Relaxed structures from a DFT study of O on N's site in Si3N4 (P63/m)

They can include metastable forms and reference structures, such as a clean host or a free molecule. Learned potentials proposed many of the starting structures, and made any amorphous part.

A periodic cell (N95OSi72, charge +1), relaxed in r2SCAN:
168
Lattice="0 13.1731 0 11.4083 6.5866 0 -3.8028 6.5866 -11.6244" pbc="T T T"
N -2.423 8.587 -10.899
N 1.007 11.009 -10.899
N 3.803 10.978 -10.899
Si -2.147 11.684 -10.899
Si 5.396 11.652 -10.899
Si 2.422 12.019 -10.899
N -2.422 13.367 -10.899
N 5.228 13.383 -10.899
N 1.375 15.144 -10.9
Si -0.209 15.848 -10.899
Si 7.391 15.776 -10.899
N -2.783 17.584 -10.9
N 0 17.564 -10.898
N 4.846 17.564 -10.899
O 7.607 17.564 -10.898
Si 1.592 18.241 -10.899
Si -1.382 18.603 -10.899
Si 6.165 18.645 -10.899
N 1.409 19.964 -10.899
N 5.174 21.714 -10.899
Si 3.591 22.434 -10.898
N -1.419 6.385 -9.449
Si -1.584 8.106 -9.437
N 0.002 8.781 -9.45
N 2.783 8.765 -9.446
Si 0.214 10.493 -9.446
N -1.394 11.192 -9.449
N 6.23 11.2 -9.447
N 2.397 12.968 -9.447
Si -2.424 14.334 -9.437
Si 5.177 14.328 -9.446
Si 2.206 14.69 -9.447
N -1.017 15.338 -9.449
N 3.801 15.368 -9.45
N 6.587 15.371 -9.448
Si 4.009 17.079 -9.437
N 2.436 17.795 -9.449
N 6.215 19.543 -9.448
Si 1.386 20.911 -9.446
Si 6.018 21.285 -9.446
N 7.606 21.956 -9.45
Si 7.817 23.677 -9.447
Si -1.383 5.431 -7.994
N -2.426 8.556 -7.992
Si 3.593 9.261 -7.993
N 1.008 11.006 -7.998
N 3.803 10.978 -7.994
Si -2.213 11.661 -7.982
Si 5.395 11.654 -7.993
Si 2.421 12.018 -7.993
N -2.393 13.38 -7.992
N 5.225 13.384 -7.998
N 1.376 15.144 -7.994
Si -0.209 15.846 -7.994
Si 7.403 15.847 -7.982
N 0 17.564 -7.998
N 4.82 17.583 -7.992
N 7.606 17.564 -8.032
Si 1.593 18.242 -7.994
Si 6.219 18.598 -7.982
N 1.409 19.965 -7.994
N 5.176 21.717 -7.998
N 8.625 24.17 -7.995
N -1.41 6.379 -6.541
Si 1.384 7.742 -6.541
Si -1.589 8.103 -6.535
N 0 8.782 -6.543
N 2.785 8.764 -6.541
Si 0.208 10.499 -6.54
Si 7.814 10.499 -6.542
N -1.381 11.201 -6.54
N 6.23 11.202 -6.541
N 2.395 12.966 -6.541
Si 5.186 14.33 -6.54
Si 2.211 14.69 -6.541
N -1.017 15.349 -6.54
N 3.804 15.368 -6.543
N 6.589 15.355 -6.54
Si 4.009 17.084 -6.535
N 2.427 17.791 -6.541
N 6.201 19.549 -6.54
Si 8.988 20.919 -6.535
Si 6.015 21.276 -6.54
N 7.605 21.955 -6.543
N 0 4.391 -5.078
Si 1.591 5.07 -5.089
Si -1.383 5.428 -5.089
N 1.41 6.794 -5.088
N 5.179 8.553 -5.089
Si 3.595 9.261 -5.088
N 1.015 10.998 -5.09
N 3.803 10.977 -5.086
N 8.623 10.997 -5.089
Si 5.394 11.655 -5.088
Si 2.421 12.016 -5.088
N 5.215 13.381 -5.089
N 1.376 15.142 -5.088
N 8.982 15.139 -5.083
Si -0.206 15.847 -5.089
Si 7.399 15.847 -5.083
N 4.817 17.585 -5.083
N 7.606 17.564 -5.096
Si 9.197 18.243 -5.083
Si 6.222 18.602 -5.083
N 9.018 19.969 -5.083
N -1.016 2.181 -3.632
N 2.423 4.615 -3.632
N 6.199 6.379 -3.632
Si 1.384 7.745 -3.639
Si 6.013 8.104 -3.635
N 0.001 8.783 -3.631
N 2.786 8.762 -3.633
N 7.605 8.782 -3.631
Si 0.21 10.501 -3.635
Si 7.812 10.498 -3.639
N 6.23 11.204 -3.634
N 2.393 12.966 -3.634
N 10.003 12.963 -3.632
Si 5.187 14.328 -3.635
Si 2.213 14.689 -3.639
Si 9.819 14.69 -3.632
N 3.804 15.367 -3.631
N 6.588 15.351 -3.632
Si 4.01 17.083 -3.632
N 10.031 17.788 -3.632
Si 8.988 20.919 -3.632
Si -0.202 2.674 -2.191
Si 1.589 5.074 -2.191
Si 6.223 5.431 -2.18
N 1.409 6.793 -2.181
N 5.178 8.557 -2.181
Si 3.594 9.26 -2.181
N 1.019 10.997 -2.181
N 3.803 10.978 -2.172
N 8.623 10.996 -2.181
Si 5.396 11.655 -2.181
Si 2.421 12.018 -2.181
Si 10.022 12.011 -2.191
N 5.213 13.379 -2.181
N 1.377 15.143 -2.181
N 8.979 15.13 -2.175
Si 7.396 15.847 -2.18
N 4.811 17.592 -2.176
N 7.606 17.564 -2.181
Si 9.198 18.241 -2.18
N 9.027 19.97 -2.176
N 0 4.391 -2.14
Si 4.017 3.905 -0.727
N 2.409 4.604 -0.725
N 6.2 6.381 -0.727
Si 1.379 7.748 -0.736
Si 8.98 7.742 -0.727
Si 6.008 8.104 -0.728
N 0.001 8.784 -0.725
N 2.786 8.752 -0.725
N 7.604 8.781 -0.725
N 10.389 8.785 -0.725
Si 0.212 10.504 -0.729
Si 7.812 10.492 -0.736
N 6.24 11.209 -0.725
N 2.384 12.971 -0.725
N 10.018 12.957 -0.725
Si 5.189 14.324 -0.728
Si 2.219 14.692 -0.736
Si 9.821 14.699 -0.727
N 3.804 15.367 -0.725
N 6.585 15.352 -0.726
N 10.032 17.786 -0.727

A periodic cell (N95OSi72, charge -1), relaxed in r2SCAN:
168
Lattice="0 13.1731 0 11.4083 6.5866 0 -3.8028 6.5866 -11.6244" pbc="T T T"
N -2.33 8.601 -10.897
N 1.016 11.006 -10.898
N 3.797 10.968 -10.9
Si -2.215 11.669 -10.898
Si 5.386 11.671 -10.898
Si 2.426 12.022 -10.897
N -2.348 13.406 -10.896
N 5.023 13.368 -10.897
Si 7.473 14.343 -10.897
N 1.358 15.139 -10.897
Si -0.223 15.857 -10.896
N -2.758 17.531 -10.899
N -0.003 17.569 -10.895
N 4.84 17.58 -10.899
O 7.633 17.768 -10.898
Si 1.587 18.241 -10.898
Si -1.398 18.614 -10.898
Si 6.23 18.61 -10.901
N 1.425 19.967 -10.9
N 5.184 21.723 -10.903
Si 3.603 22.429 -10.904
Si -1.54 8.117 -9.458
N -1.383 11.207 -9.451
N 6.596 15.176 -9.458
Si 4.017 17.083 -9.451
N 2.804 21.92 -9.45
Si 7.809 23.676 -9.453
N -1.362 6.378 -9.435
N 0.042 8.794 -9.432
Si 0.208 10.509 -9.446
N 6.215 11.199 -9.445
N 2.366 12.965 -9.437
Si -2.417 14.334 -9.44
Si 5.123 14.312 -9.425
Si 2.189 14.691 -9.439
N -1.015 15.354 -9.43
N 3.77 15.379 -9.432
N 2.429 17.792 -9.447
N 6.182 19.551 -9.443
Si 1.4 20.911 -9.446
Si 6.013 21.274 -9.446
N 7.602 21.954 -9.441
Si 7.391 15.791 -8.083
Si -1.376 5.427 -7.995
N -2.4 8.553 -8.009
Si 3.592 9.249 -7.994
N 1.007 11 -7.986
N 3.785 10.961 -7.99
Si -2.232 11.633 -8.001
Si 5.373 11.642 -7.992
Si 2.412 12.015 -7.987
N 5.12 13.346 -7.973
N -2.401 13.369 -7.99
N 1.366 15.137 -7.977
Si -0.215 15.843 -7.974
N 7.59 17.531 -8.041
N 0.004 17.556 -7.977
N 4.813 17.576 -7.991
Si 1.593 18.235 -7.992
Si 6.224 18.585 -8.001
N 1.422 19.961 -7.991
N 5.177 21.724 -7.991
N 8.62 24.173 -7.996
Si -1.595 8.098 -6.551
N 6.596 15.322 -6.573
N -1.408 6.371 -6.537
Si 1.379 7.733 -6.538
N 0 8.774 -6.535
N 2.783 8.751 -6.54
Si 0.2 10.492 -6.539
Si 7.81 10.494 -6.546
N -1.387 11.195 -6.543
N 6.224 11.196 -6.542
N 2.377 12.96 -6.53
Si 5.181 14.316 -6.545
Si 2.206 14.685 -6.527
N -1.02 15.34 -6.519
N 3.798 15.359 -6.531
Si 4.007 17.073 -6.54
N 2.424 17.781 -6.535
N 6.196 19.541 -6.546
Si 8.986 20.907 -6.536
Si 6.014 21.267 -6.543
N 7.604 21.948 -6.54
N -0.006 4.377 -5.072
Si 1.584 5.056 -5.082
Si -1.385 5.42 -5.086
N 1.406 6.782 -5.085
N 5.173 8.545 -5.091
Si 3.589 9.252 -5.089
N 1.007 10.991 -5.083
N 3.796 10.97 -5.087
N 8.617 10.992 -5.09
Si 5.389 11.647 -5.088
Si 2.412 12.011 -5.082
N 5.21 13.369 -5.087
N 1.373 15.135 -5.072
N 8.979 15.13 -5.094
Si -0.216 15.83 -5.05
Si 7.391 15.831 -5.118
N 4.812 17.576 -5.087
N 7.597 17.552 -5.1
Si 9.188 18.233 -5.089
Si 6.217 18.593 -5.091
N 9.009 19.957 -5.086
N -1.012 2.149 -3.596
N 2.415 4.607 -3.627
N 6.182 6.372 -3.642
Si 1.377 7.731 -3.631
Si 6.011 8.096 -3.637
N -0.003 8.774 -3.634
N 2.778 8.755 -3.636
N 7.602 8.774 -3.643
Si 0.202 10.493 -3.627
Si 7.812 10.488 -3.635
N 6.229 11.195 -3.637
N 2.392 12.96 -3.631
N 9.999 12.953 -3.632
Si 5.186 14.322 -3.64
Si 2.208 14.687 -3.616
Si 9.814 14.68 -3.64
N 6.589 15.339 -3.65
N 3.804 15.361 -3.634
Si 4.003 17.078 -3.632
N 10.023 17.782 -3.634
Si 8.984 20.901 -3.626
Si 1.57 5.046 -2.169
Si 6.216 5.428 -2.184
N 1.399 6.78 -2.178
N 5.168 8.549 -2.19
Si 3.59 9.261 -2.186
N 1.014 11 -2.178
N 3.807 10.973 -2.19
N 8.615 10.989 -2.183
Si 5.398 11.65 -2.181
Si 2.425 12.015 -2.175
Si 10.024 11.998 -2.176
N 5.227 13.375 -2.186
N 1.401 15.142 -2.16
N 8.98 15.137 -2.191
Si 7.394 15.836 -2.193
N 7.588 17.548 -2.186
N 4.809 17.588 -2.185
Si 9.176 18.228 -2.182
N 8.925 19.933 -2.197
Si -0.216 2.618 -2.087
N -0.017 4.359 -2.132
Si 4.011 3.922 -0.725
N 2.418 4.618 -0.72
N 6.169 6.378 -0.733
Si 1.386 7.746 -0.728
Si 8.926 7.726 -0.744
Si 5.993 8.103 -0.729
N 10.397 8.592 -0.71
N -0.004 8.78 -0.736
N 2.784 8.769 -0.736
N 7.574 8.793 -0.74
Si 0.203 10.503 -0.721
Si 7.82 10.497 -0.722
N 6.232 11.206 -0.725
N 2.443 12.965 -0.735
N 9.983 12.964 -0.735
Si 5.204 14.324 -0.731
Si 2.264 14.704 -0.713
Si 9.816 14.688 -0.735
N 6.608 15.334 -0.733
N 3.846 15.38 -0.74
N 10.018 17.785 -0.728

A periodic cell (N95OSi72, atomic moments summing to 0.5 μB), relaxed in r2SCAN:
168
Lattice="0 13.1731 0 11.4083 6.5866 0 -3.8028 6.5866 -11.6244" pbc="T T T"
N -2.35 8.566 -10.898
N 1.01 11.009 -10.899
N 3.795 10.976 -10.899
Si -2.215 11.681 -10.899
Si 5.384 11.651 -10.898
Si 2.416 12.021 -10.898
N -2.351 13.409 -10.897
N 5.134 13.377 -10.897
Si 7.397 14.674 -10.897
N 1.36 15.14 -10.898
Si -0.22 15.854 -10.897
N -2.782 17.579 -10.899
N 0.001 17.568 -10.895
N 4.85 17.572 -10.897
O 7.632 17.758 -10.898
Si 1.592 18.242 -10.897
Si -1.382 18.607 -10.898
Si 6.23 18.616 -10.899
N 1.416 19.967 -10.898
N 5.185 21.735 -10.901
Si 3.6 22.432 -10.901
N -1.392 11.198 -9.455
N -1.393 6.377 -9.438
Si -1.539 8.106 -9.437
N 0.031 8.791 -9.441
N 2.798 8.753 -9.449
Si 0.204 10.51 -9.448
N 6.225 11.213 -9.443
N 2.385 12.968 -9.443
Si -2.416 14.339 -9.441
Si 5.11 14.303 -9.412
Si 2.187 14.692 -9.441
N 6.59 15.205 -9.438
N -1.018 15.361 -9.435
N 3.775 15.376 -9.438
Si 4.016 17.087 -9.45
N 2.432 17.794 -9.446
N 6.183 19.555 -9.444
Si 1.399 20.912 -9.445
Si 6.014 21.28 -9.445
N 7.604 21.959 -9.445
Si 7.812 23.677 -9.447
Si -1.38 5.426 -7.988
N -2.407 8.552 -8.003
Si 3.592 9.25 -7.992
N 1.005 11.005 -7.993
N 3.789 10.964 -7.992
Si -2.227 11.642 -8
Si 5.377 11.639 -7.986
Si 2.414 12.015 -7.989
N -2.397 13.373 -7.994
N 5.141 13.351 -7.969
N 1.366 15.14 -7.984
Si -0.215 15.848 -7.978
Si 7.401 15.816 -8.04
N 7.591 17.542 -8.037
N 0.003 17.562 -7.982
N 4.819 17.569 -7.992
Si 1.593 18.239 -7.99
Si 6.219 18.594 -7.998
N 1.415 19.964 -7.992
N 5.179 21.729 -7.991
N 8.62 24.172 -7.992
N 6.593 15.329 -6.563
N -1.411 6.373 -6.535
Si 1.38 7.737 -6.537
Si -1.592 8.099 -6.541
N -0.001 8.777 -6.539
N 2.783 8.754 -6.54
Si 0.201 10.496 -6.541
Si 7.81 10.493 -6.54
N -1.387 11.196 -6.545
N 6.225 11.199 -6.538
N 2.382 12.962 -6.535
Si 5.178 14.32 -6.534
Si 2.204 14.686 -6.533
N -1.021 15.345 -6.526
N 3.797 15.361 -6.534
Si 4.007 17.076 -6.538
N 2.424 17.785 -6.536
N 6.194 19.544 -6.545
Si 8.986 20.91 -6.54
Si 6.013 21.271 -6.541
N 7.604 21.949 -6.54
N -0.006 4.382 -5.072
Si 1.585 5.06 -5.083
Si -1.386 5.423 -5.082
N 1.406 6.786 -5.085
N 5.174 8.549 -5.09
Si 3.59 9.255 -5.088
N 1.008 10.994 -5.087
N 3.797 10.972 -5.086
N 8.618 10.991 -5.086
Si 5.39 11.649 -5.083
Si 2.414 12.012 -5.086
N 5.209 13.373 -5.082
N 1.373 15.137 -5.078
N 8.978 15.133 -5.09
Si -0.214 15.836 -5.064
Si 7.392 15.836 -5.104
N 4.813 17.578 -5.085
N 7.598 17.555 -5.099
Si 9.189 18.235 -5.091
Si 6.216 18.596 -5.09
N 9.011 19.96 -5.09
N -1.013 2.156 -3.607
N 2.414 4.609 -3.627
N 6.185 6.374 -3.639
Si 1.378 7.735 -3.632
Si 6.009 8.098 -3.637
N -0.003 8.776 -3.634
N 2.778 8.76 -3.635
N 7.602 8.775 -3.638
Si 0.203 10.494 -3.633
Si 7.812 10.49 -3.634
N 6.23 11.199 -3.631
N 2.391 12.962 -3.634
N 9.997 12.957 -3.629
Si 5.184 14.325 -3.634
Si 2.21 14.687 -3.628
Si 9.815 14.684 -3.636
N 6.588 15.342 -3.643
N 3.802 15.364 -3.63
Si 4.003 17.082 -3.631
N 10.025 17.783 -3.637
Si 8.982 20.905 -3.636
Si 1.576 5.057 -2.172
Si 6.218 5.429 -2.184
N 1.403 6.786 -2.177
N 5.168 8.551 -2.187
Si 3.59 9.264 -2.186
N 1.014 11 -2.182
N 3.806 10.978 -2.185
N 8.622 10.982 -2.179
Si 5.398 11.653 -2.178
Si 2.422 12.013 -2.182
Si 10.02 12.006 -2.175
N 5.22 13.378 -2.18
N 1.394 15.141 -2.166
N 8.982 15.142 -2.186
Si 7.395 15.838 -2.188
N 4.808 17.592 -2.18
N 7.592 17.551 -2.183
Si 9.18 18.226 -2.187
N 8.946 19.938 -2.2
Si -0.206 2.643 -2.13
N -0.015 4.369 -2.135
Si 8.914 7.718 -0.758
Si 4.007 3.923 -0.725
N 2.41 4.61 -0.718
N 6.188 6.381 -0.73
Si 1.386 7.751 -0.73
Si 5.991 8.105 -0.729
N 10.392 8.622 -0.73
N -0.001 8.785 -0.731
N 2.782 8.776 -0.734
N 7.578 8.79 -0.733
Si 0.206 10.504 -0.727
Si 7.82 10.501 -0.721
N 6.235 11.208 -0.722
N 2.412 12.963 -0.733
N 9.984 12.968 -0.732
Si 5.204 14.326 -0.727
Si 2.264 14.693 -0.733
Si 9.817 14.693 -0.732
N 6.602 15.341 -0.729
N 3.835 15.377 -0.73
N 10.027 17.799 -0.728

A periodic cell (N47OSi36, charge +1), relaxed in HSE06:
84
Lattice="3.8028 -6.5866 5.8122 -7.6055 0 5.8122 -3.8028 -6.5866 -5.8122" pbc="T T T"
N -2.782 -8.762 -2.181
N -6.184 -6.377 -2.181
N -2.43 -4.627 -2.175
N -1.022 -10.971 -0.726
Si -3.593 -9.265 -0.734
N -5.17 -8.553 -0.724
N -9.02 -6.787 -0.723
N -1.385 -6.8 -0.726
Si -6.221 -5.431 -0.726
Si -1.587 -5.061 -0.723
N -4.825 -4.4 -0.726
N -1.38 -1.978 -0.726
Si -0.217 -10.564 0.727
N -7.605 -8.781 0.738
N -2.756 -8.782 0.728
O 0.002 -8.781 0.725
Si -6.013 -8.104 0.724
Si -8.987 -7.742 0.724
Si -1.437 -7.699 0.727
N -6.195 -6.38 0.725
N -2.432 -4.632 0.728
Si -4.013 -3.911 0.729
N -3.802 -2.195 0.718
Si -2.21 -1.519 0.729
Si -2.427 -12.019 2.181
Si -5.395 -11.656 2.176
N -3.802 -10.976 2.179
N -1.024 -10.97 2.179
Si -3.594 -9.265 2.186
N -5.172 -8.553 2.176
N -9.018 -6.788 2.177
N -1.384 -6.799 2.179
Si -6.22 -5.43 2.176
Si 1.38 -5.427 2.186
Si -9.191 -5.066 2.186
Si -1.589 -5.059 2.182
N -7.605 -4.391 2.179
N -4.824 -4.404 2.181
N 0.002 -4.39 2.179
Si -7.39 -2.678 2.181
Si 0.209 -2.671 2.176
N -1.377 -1.975 2.181
N -6.23 -11.201 3.631
Si -7.81 -10.498 3.621
Si -0.205 -10.498 3.642
N -2.792 -8.753 3.637
N 0.001 -8.781 3.592
Si -6.014 -8.1 3.622
Si 1.591 -8.101 3.642
Si -8.99 -7.745 3.622
Si -1.383 -7.744 3.642
N -6.197 -6.381 3.631
N 1.422 -6.377 3.637
N -2.43 -4.626 3.631
Si -4.013 -3.912 3.635
N -6.594 -2.167 3.631
N -3.802 -2.195 3.642
Si -2.209 -1.518 3.634
Si -5.184 -1.153 3.634
N -7.605 -8.781 3.664
Si -5.39 -11.652 5.078
N -3.802 -10.977 5.087
Si -3.59 -9.265 5.089
N -5.197 -8.572 5.087
N -1.398 -6.792 5.086
Si -6.226 -5.428 5.078
Si 1.377 -5.429 5.089
Si -1.593 -5.068 5.086
N -7.604 -4.39 5.087
N -4.821 -4.417 5.089
N 0.001 -4.39 5.087
Si -7.395 -2.671 5.086
N -6.226 -11.169 6.539
N -2.795 -8.749 6.539
Si -5.954 -8.08 6.539
Si -1.38 -7.74 6.541
N -6.227 -6.394 6.54
N 1.427 -6.376 6.539
N -2.427 -4.616 6.537
Si -4.01 -3.911 6.537
N -6.587 -2.174 6.537
N -5.197 -8.574 7.991
N -1.402 -6.791 7.992
N -4.821 -4.415 7.988

A periodic cell (N47OSi36, net moment 1 μB), relaxed in HSE06:
84
Lattice="3.8028 -6.5866 5.8122 -7.6055 0 5.8122 -3.8028 -6.5866 -5.8122" pbc="T T T"
N -2.782 -8.76 -2.176
N -6.258 -6.401 -2.155
N -2.403 -4.6 -2.195
N -1.015 -11.133 -0.73
Si -3.586 -9.249 -0.719
N -5.174 -8.545 -0.718
N -8.999 -6.787 -0.73
N -1.421 -6.779 -0.728
Si -6.207 -5.43 -0.722
Si -1.587 -5.053 -0.733
N -4.796 -4.426 -0.746
N -1.386 -1.957 -0.735
Si -0.206 -11.675 0.725
N -7.608 -8.772 0.737
N -2.759 -8.757 0.73
O 0.027 -8.576 0.728
Si -6.017 -8.098 0.733
Si -8.987 -7.727 0.729
Si -1.372 -7.716 0.727
N -6.188 -6.373 0.732
N -2.418 -4.599 0.721
Si -4.007 -3.909 0.711
N -3.808 -2.191 0.712
Si -2.217 -1.516 0.723
Si -2.491 -12.037 2.214
Si -5.412 -11.641 2.185
N -1.01 -11.139 2.183
N -3.823 -10.958 2.187
Si -3.59 -9.246 2.179
N -5.18 -8.547 2.183
N -8.992 -6.791 2.193
N -1.43 -6.779 2.18
Si -6.204 -5.426 2.182
Si 1.384 -5.415 2.178
Si -9.141 -5.06 2.187
Si -1.591 -5.053 2.178
N -7.572 -4.373 2.185
N -4.806 -4.409 2.171
N -0.001 -4.377 2.179
Si -7.397 -2.654 2.176
Si 0.21 -2.662 2.179
N -1.377 -1.953 2.179
Si -0.206 -10.528 3.583
N -0.023 -8.806 3.587
N -2.791 -8.749 3.635
Si -6.021 -8.104 3.64
Si 1.565 -8.12 3.618
Si -8.983 -7.742 3.643
Si -1.382 -7.737 3.625
N -6.19 -6.373 3.637
N 1.337 -6.403 3.605
N -2.43 -4.606 3.631
Si -4.012 -3.904 3.628
N -3.808 -2.195 3.624
N -6.597 -2.15 3.629
Si -2.218 -1.526 3.641
Si -5.181 -1.146 3.63
N -6.216 -11.194 3.651
Si -7.813 -10.514 3.686
N -7.61 -8.791 3.683
Si -5.341 -11.645 5.083
N -3.77 -10.96 5.089
Si -3.596 -9.243 5.089
N -5.192 -8.554 5.095
N -1.41 -6.784 5.079
Si 1.311 -5.453 5.052
Si -6.217 -5.408 5.084
Si -1.609 -5.057 5.086
N -7.603 -4.374 5.081
N -4.819 -4.388 5.083
N -0.021 -4.374 5.083
Si -7.398 -2.656 5.085
N -6.153 -11.186 6.541
N -2.789 -8.736 6.537
Si -6.019 -8.069 6.537
Si -1.379 -7.728 6.536
N 1.334 -6.375 6.54
N -6.149 -6.341 6.534
N -2.441 -4.613 6.542
N -6.582 -2.171 6.539
Si -4.023 -3.9 6.553
N -5.195 -8.556 7.981
N -1.408 -6.779 7.99
N -4.813 -4.401 8.019

A periodic cell (N47OSi36, charge -1), relaxed in HSE06:
84
Lattice="3.8028 -6.5866 5.8122 -7.6055 0 5.8122 -3.8028 -6.5866 -5.8122" pbc="T T T"
N -2.788 -8.745 -2.179
N -6.272 -6.398 -2.16
N -2.396 -4.594 -2.203
N -4.788 -4.43 -0.757
N -1.004 -11.159 -0.704
Si -3.588 -9.246 -0.723
N -5.178 -8.54 -0.721
N -8.974 -6.778 -0.731
N -1.421 -6.775 -0.73
Si -6.203 -5.425 -0.732
Si -1.589 -5.048 -0.743
N -1.395 -1.961 -0.735
Si -0.13 -12.014 0.727
N -7.615 -8.762 0.738
N -2.768 -8.742 0.727
O 0.026 -8.556 0.73
Si -6.023 -8.093 0.731
Si -9.005 -7.711 0.731
Si -1.374 -7.712 0.726
N -6.183 -6.367 0.729
N -2.416 -4.601 0.717
Si -4.005 -3.908 0.698
N -3.806 -2.193 0.71
Si -2.217 -1.489 0.722
Si -2.475 -12.022 2.2
Si -5.413 -11.634 2.193
N -1.001 -11.162 2.16
N -3.825 -10.952 2.19
Si -3.591 -9.245 2.177
N -5.183 -8.542 2.183
N -8.961 -6.783 2.198
N -1.435 -6.773 2.179
Si -6.203 -5.422 2.182
Si 1.388 -5.412 2.187
Si -9.142 -5.044 2.165
Si -1.589 -5.048 2.176
N -7.562 -4.364 2.193
N -4.8 -4.41 2.165
N 0 -4.373 2.181
Si 0.207 -2.654 2.176
Si -7.395 -2.647 2.178
N -1.388 -1.96 2.178
Si -0.216 -10.545 3.539
N -0.028 -8.811 3.581
N -2.797 -8.738 3.632
Si -6.027 -8.106 3.642
Si 1.555 -8.118 3.62
Si -8.977 -7.74 3.639
Si -1.381 -7.737 3.623
N -6.187 -6.372 3.638
N 1.314 -6.403 3.609
N -2.431 -4.603 3.63
Si -4.013 -3.902 3.625
N -3.81 -2.195 3.621
N -6.596 -2.143 3.635
Si -2.223 -1.517 3.636
Si -5.179 -1.137 3.636
N -6.208 -11.186 3.66
Si -7.824 -10.534 3.732
N -7.612 -8.798 3.692
Si -5.342 -11.627 5.106
N -3.761 -10.951 5.083
Si -3.592 -9.238 5.091
N -5.185 -8.541 5.095
N -1.425 -6.78 5.075
Si -6.215 -5.405 5.086
Si 1.326 -5.438 5.063
Si -1.609 -5.052 5.089
N -7.603 -4.371 5.08
N -4.814 -4.388 5.084
N -0.024 -4.367 5.077
Si -7.402 -2.649 5.089
N -6.139 -11.145 6.543
N -2.784 -8.728 6.54
Si -6.02 -8.07 6.539
Si -1.368 -7.719 6.537
N 1.221 -6.377 6.538
N -6.145 -6.336 6.537
N -2.444 -4.606 6.545
N -6.561 -2.21 6.539
Si -4.029 -3.891 6.564
N -5.188 -8.54 7.985
N -1.425 -6.775 7.995
N -4.806 -4.403 8.032

A periodic cell (N47OSi36, charge +1), relaxed in DD-RSH-CAM:
84
Lattice="3.8028 -6.5866 5.8122 -7.6055 0 5.8122 -3.8028 -6.5866 -5.8122" pbc="T T T"
N -2.788 -8.765 -2.181
N -6.183 -6.37 -2.181
N -2.425 -4.63 -2.175
N -1.016 -10.968 -0.727
Si -3.599 -9.265 -0.734
N -5.175 -8.549 -0.724
N -9.021 -6.793 -0.723
N -1.387 -6.806 -0.726
Si -6.218 -5.426 -0.726
Si -1.584 -5.066 -0.723
N -4.819 -4.398 -0.727
N -1.385 -1.974 -0.726
Si -0.211 -10.564 0.726
N -7.605 -8.781 0.736
N -2.762 -8.784 0.728
O 0.002 -8.781 0.724
Si -6.017 -8.098 0.723
Si -8.99 -7.747 0.724
Si -1.44 -7.705 0.727
N -6.193 -6.373 0.725
N -2.427 -4.636 0.728
Si -4.007 -3.911 0.729
N -3.802 -2.195 0.717
Si -2.213 -1.514 0.729
Si -2.424 -12.013 2.181
Si -5.391 -11.661 2.177
N -3.802 -10.976 2.18
N -1.018 -10.968 2.178
Si -3.6 -9.265 2.187
N -5.177 -8.55 2.176
N -9.02 -6.795 2.177
N -1.385 -6.805 2.179
Si -6.217 -5.424 2.176
Si 1.382 -5.421 2.186
Si -9.188 -5.071 2.187
Si -1.585 -5.064 2.182
N -7.605 -4.391 2.18
N -4.818 -4.402 2.18
N 0.002 -4.39 2.18
Si -7.396 -2.679 2.182
Si 0.203 -2.672 2.176
N -1.382 -1.972 2.18
N -6.225 -11.205 3.631
Si -7.804 -10.498 3.621
Si -0.199 -10.497 3.642
N -2.798 -8.755 3.637
N 0.001 -8.781 3.591
Si -6.018 -8.095 3.621
Si 1.588 -8.096 3.642
Si -8.993 -7.75 3.622
Si -1.386 -7.75 3.642
N -6.196 -6.374 3.631
N 1.424 -6.371 3.637
N -2.425 -4.63 3.631
Si -4.007 -3.912 3.634
N -6.6 -2.169 3.632
N -3.802 -2.195 3.641
Si -2.212 -1.513 3.633
Si -5.187 -1.158 3.634
N -7.605 -8.781 3.663
Si -5.386 -11.657 5.078
N -3.802 -10.977 5.088
Si -3.596 -9.266 5.089
N -5.202 -8.569 5.086
N -1.4 -6.799 5.086
Si -6.223 -5.422 5.078
Si 1.379 -5.424 5.089
Si -1.589 -5.073 5.086
N -7.604 -4.39 5.088
N -4.816 -4.415 5.089
N 0.001 -4.39 5.088
Si -7.401 -2.672 5.087
N -6.221 -11.173 6.54
N -2.801 -8.751 6.54
Si -5.957 -8.075 6.539
Si -1.383 -7.746 6.541
N -6.226 -6.388 6.54
N 1.429 -6.37 6.539
N -2.422 -4.62 6.538
Si -4.004 -3.91 6.536
N -6.593 -2.177 6.538
N -5.201 -8.57 7.99
N -1.403 -6.798 7.993
N -4.815 -4.413 7.988
